Relaxed structures: TiIr3

In TiIr3, one Ir atom in 24 was replaced by V, As or W. All runs used one cell of 32 atoms, in which the atoms and the lattice relaxed.

V substituting for Ir in TiIr3 (Pm-3m), 1 in 24, relaxed in r2SCAN:
{"group": "P4/mmm", "cell": {"a": 7.748, "c": 7.618}, "sites": [["Ir", "1b", 0, 0, 0.5], ["Ir", "1c", 0.5, 0.5, 0], ["Ir", "1d", 0.5, 0.5, 0.5], ["Ir", "2e", 0, 0.5, 0.5], ["Ir", "2f", 0, 0.5, 0], ["Ir", "8s", 0, 0.2482, 0.2431], ["Ir", "8t", 0.2497, 0.5, 0.2516], ["Ti", "4j", 0.2587, 0.2587, 0], ["Ti", "4k", 0.2479, 0.2479, 0.5], ["V", "1a", 0, 0, 0]]}

V substituting for Ir in TiIr3 (Pm-3m), 1 in 24, relaxed in PBEsol:
{"group": "P4/mmm", "cell": {"a": 7.704, "c": 7.595}, "sites": [["Ir", "1b", 0, 0, 0.5], ["Ir", "1c", 0.5, 0.5, 0], ["Ir", "1d", 0.5, 0.5, 0.5], ["Ir", "2e", 0, 0.5, 0.5], ["Ir", "2f", 0, 0.5, 0], ["Ir", "8s", 0, 0.2483, 0.2437], ["Ir", "8t", 0.2495, 0.5, 0.2515], ["Ti", "4j", 0.2577, 0.2577, 0], ["Ti", "4k", 0.2481, 0.2481, 0.5], ["V", "1a", 0, 0, 0]]}

V substituting for Ir in TiIr3 (Pm-3m), 1 in 24, relaxed in HSE06:
{"group": "P4/mmm", "cell": {"a": 7.718, "c": 7.58}, "sites": [["Ir", "1b", 0, 0, 0.5], ["Ir", "1c", 0.5, 0.5, 0], ["Ir", "1d", 0.5, 0.5, 0.5], ["Ir", "2e", 0, 0.5, 0.5], ["Ir", "2f", 0, 0.5, 0], ["Ir", "8s", 0, 0.2483, 0.2431], ["Ir", "8t", 0.2502, 0.5, 0.2514], ["Ti", "4j", 0.2594, 0.2594, 0], ["Ti", "4k", 0.248, 0.248, 0.5], ["V", "1a", 0, 0, 0]]}

As substituting for Ir in TiIr3 (Pm-3m), 1 in 24, relaxed in r2SCAN:
{"group": "P4/mmm", "cell": {"a": 7.746, "c": 7.635}, "sites": [["As", "1a", 0, 0, 0], ["Ir", "1b", 0, 0, 0.5], ["Ir", "1c", 0.5, 0.5, 0], ["Ir", "1d", 0.5, 0.5, 0.5], ["Ir", "2e", 0, 0.5, 0.5], ["Ir", "2f", 0, 0.5, 0], ["Ir", "8s", 0, 0.2512, 0.2507], ["Ir", "8t", 0.2506, 0.5, 0.25], ["Ti", "4j", 0.258, 0.258, 0], ["Ti", "4k", 0.2501, 0.2501, 0.5]]}

As substituting for Ir in TiIr3 (Pm-3m), 1 in 24, relaxed in PBEsol:
{"group": "P4/mmm", "cell": {"a": 7.706, "c": 7.608}, "sites": [["As", "1a", 0, 0, 0], ["Ir", "1b", 0, 0, 0.5], ["Ir", "1c", 0.5, 0.5, 0], ["Ir", "1d", 0.5, 0.5, 0.5], ["Ir", "2e", 0, 0.5, 0.5], ["Ir", "2f", 0, 0.5, 0], ["Ir", "8s", 0, 0.2512, 0.2509], ["Ir", "8t", 0.2505, 0.5, 0.25], ["Ti", "4j", 0.2573, 0.2573, 0], ["Ti", "4k", 0.2502, 0.2502, 0.5]]}

As substituting for Ir in TiIr3 (Pm-3m), 1 in 24, relaxed in HSE06:
{"group": "P4/mmm", "cell": {"a": 7.72, "c": 7.588}, "sites": [["As", "1a", 0, 0, 0], ["Ir", "1b", 0, 0, 0.5], ["Ir", "1c", 0.5, 0.5, 0], ["Ir", "1d", 0.5, 0.5, 0.5], ["Ir", "2e", 0, 0.5, 0.5], ["Ir", "2f", 0, 0.5, 0], ["Ir", "8s", 0, 0.251, 0.2496], ["Ir", "8t", 0.2509, 0.5, 0.2502], ["Ti", "4j", 0.2593, 0.2593, 0], ["Ti", "4k", 0.2498, 0.2498, 0.5]]}

W substituting for Ir in TiIr3 (Pm-3m), 1 in 24, relaxed in r2SCAN:
{"group": "P4/mmm", "cell": {"a": 7.763, "c": 7.637}, "sites": [["Ir", "1b", 0, 0, 0.5], ["Ir", "1c", 0.5, 0.5, 0], ["Ir", "1d", 0.5, 0.5, 0.5], ["Ir", "2e", 0, 0.5, 0.5], ["Ir", "2f", 0, 0.5, 0], ["Ir", "8s", 0, 0.25, 0.2437], ["Ir", "8t", 0.2494, 0.5, 0.252], ["Ti", "4j", 0.2613, 0.2613, 0], ["Ti", "4k", 0.2477, 0.2477, 0.5], ["W", "1a", 0, 0, 0]]}

W substituting for Ir in TiIr3 (Pm-3m), 1 in 24, relaxed in PBEsol:
{"group": "P4/mmm", "cell": {"a": 7.718, "c": 7.616}, "sites": [["Ir", "1b", 0, 0, 0.5], ["Ir", "1c", 0.5, 0.5, 0], ["Ir", "1d", 0.5, 0.5, 0.5], ["Ir", "2e", 0, 0.5, 0.5], ["Ir", "2f", 0, 0.5, 0], ["Ir", "8s", 0, 0.2501, 0.2449], ["Ir", "8t", 0.2494, 0.5, 0.2517], ["Ti", "4j", 0.2597, 0.2597, 0], ["Ti", "4k", 0.2482, 0.2482, 0.5], ["W", "1a", 0, 0, 0]]}

W substituting for Ir in TiIr3 (Pm-3m), 1 in 24, relaxed in HSE06:
{"group": "P4/mmm", "cell": {"a": 7.734, "c": 7.6}, "sites": [["Ir", "1b", 0, 0, 0.5], ["Ir", "1c", 0.5, 0.5, 0], ["Ir", "1d", 0.5, 0.5, 0.5], ["Ir", "2e", 0, 0.5, 0.5], ["Ir", "2f", 0, 0.5, 0], ["Ir", "8s", 0, 0.2502, 0.2435], ["Ir", "8t", 0.2498, 0.5, 0.2517], ["Ti", "4j", 0.2625, 0.2625, 0], ["Ti", "4k", 0.2479, 0.2479, 0.5], ["W", "1a", 0, 0, 0]]}
